Relaxed structures: TeO3

Superlattices of TeO3 and WO3 were built with (0001) interfaces. Each has n planes of Te and then n of W, and n was varied. Each stands free: its atoms and lattice relaxed, so the two kinds of layer share one in-plane lattice. The two pure crystals are given unstrained, in the same structure.

WTeO6 (R-3), 1 + 1 superlattice, relaxed in PBEsol:
{"group": "R-3", "cell": {"a": 5.087, "c": 13.139}, "sites": [["O", "18f", 0.0007, 0.6048, 0.7493], ["Te", "3b", 0, 0, 0.5], ["W", "3a", 0, 0, 0]]}

WO3 (R-3c), relaxed in PBEsol:
{"group": "R-3c", "cell": {"a": 5.319, "c": 13.161}, "sites": [["O", "18e", 0, 0.4577, 0.75], ["W", "6b", 0, 0, 0]]}
